Relaxed structures: InGaAs2

Biaxial strain was applied to InGaAs2 in the (001) plane. Positive strain is tensile. Indices refer to the conventional cell of the ordered crystal (Cm). On the cubic axes of the simpler crystal in which Ga and In aren't told apart, (001) is of the type {331}. The atoms and the rest of the lattice relaxed, so that the only stress is the imposed one.

InGaAs2 (Cm), relaxed in PBEsol (VASP):
{"group": "Cm", "cell": {"a": 18.064, "b": 4.152, "c": 8.338, "beta": 103.31}, "sites": [["As", "2a", 0.0022, 0, 0.0151], ["As", "2a", 0.158, 0.5, 0.8436], ["As", "2a", 0.1742, 0.5, 0.321], ["As", "2a", 0.3261, 0, 0.6549], ["As", "2a", 0.3398, 0, 0.1761], ["As", "2a", 0.4975, 0.5, 0.4872], ["Ga", "2a", 0.0815, 0.5, 0.0509], ["Ga", "2a", 0.2531, 0, 0.3658], ["Ga", "2a", 0.4175, 0.5, 0.2091], ["In", "2a", 0.0864, 0.5, 0.5329], ["In", "2a", 0.2473, 0, 0.883], ["In", "2a", 0.4164, 0.5, 0.7103]]}

InGaAs2 (Cm), -1% biaxial strain in the (001) plane, relaxed in PBEsol (VASP):
{"group": "Cm", "cell": {"a": 17.883, "b": 4.111, "c": 8.387, "beta": 103.2}, "sites": [["As", "2a", 0.0028, 0, 0.5133], ["As", "2a", 0.1605, 0.5, 0.8241], ["As", "2a", 0.1745, 0.5, 0.3459], ["As", "2a", 0.3261, 0, 0.6798], ["As", "2a", 0.3425, 0, 0.1569], ["As", "2a", 0.4983, 0.5, 0.9853], ["Ga", "2a", 0.0821, 0, 0.7902], ["Ga", "2a", 0.2467, 0.5, 0.6338], ["Ga", "2a", 0.4184, 0, 0.9489], ["In", "2a", 0.083, 0, 0.2891], ["In", "2a", 0.2521, 0.5, 0.1164], ["In", "2a", 0.4129, 0, 0.4663]]}

InGaAs2 (Cm), -2% biaxial strain in the (001) plane, relaxed in PBEsol (VASP):
{"group": "Cm", "cell": {"a": 17.703, "b": 4.069, "c": 8.441, "beta": 103.13}, "sites": [["As", "2a", 0.0032, 0, 0.5137], ["As", "2a", 0.1607, 0.5, 0.824], ["As", "2a", 0.1753, 0.5, 0.3467], ["As", "2a", 0.3266, 0, 0.6807], ["As", "2a", 0.3431, 0, 0.1573], ["As", "2a", 0.4989, 0.5, 0.9859], ["Ga", "2a", 0.0817, 0, 0.7895], ["Ga", "2a", 0.2464, 0.5, 0.6334], ["Ga", "2a", 0.4183, 0, 0.949], ["In", "2a", 0.0825, 0, 0.2888], ["In", "2a", 0.2514, 0.5, 0.1155], ["In", "2a", 0.412, 0, 0.4654]]}

InGaAs2 (Cm), -3% biaxial strain in the (001) plane, relaxed in PBEsol (VASP):
{"group": "Cm", "cell": {"a": 17.522, "b": 4.027, "c": 8.502, "beta": 103.1}, "sites": [["As", "2a", 0.0036, 0, 0.5138], ["As", "2a", 0.161, 0.5, 0.8243], ["As", "2a", 0.1761, 0.5, 0.3476], ["As", "2a", 0.327, 0, 0.6815], ["As", "2a", 0.3438, 0, 0.1579], ["As", "2a", 0.4995, 0.5, 0.9863], ["Ga", "2a", 0.0812, 0, 0.7887], ["Ga", "2a", 0.2461, 0.5, 0.6332], ["Ga", "2a", 0.418, 0, 0.949], ["In", "2a", 0.082, 0, 0.2881], ["In", "2a", 0.2506, 0.5, 0.115], ["In", "2a", 0.411, 0, 0.4646]]}

InGaAs2 (Cm), -3% biaxial strain in the (001) plane, other dimensions held, relaxed in PBEsol (VASP):
{"group": "Cm", "cell": {"a": 17.522, "b": 4.027, "c": 8.325, "beta": 102.92}, "sites": [["As", "2a", 0.003, 0, 0.5136], ["As", "2a", 0.1605, 0.5, 0.8244], ["As", "2a", 0.1755, 0.5, 0.347], ["As", "2a", 0.3261, 0, 0.6818], ["As", "2a", 0.3435, 0, 0.1573], ["As", "2a", 0.4989, 0.5, 0.9855], ["Ga", "2a", 0.0818, 0, 0.7891], ["Ga", "2a", 0.2463, 0.5, 0.6338], ["Ga", "2a", 0.4187, 0, 0.9485], ["In", "2a", 0.0825, 0, 0.288], ["In", "2a", 0.2516, 0.5, 0.1152], ["In", "2a", 0.4116, 0, 0.4659]]}
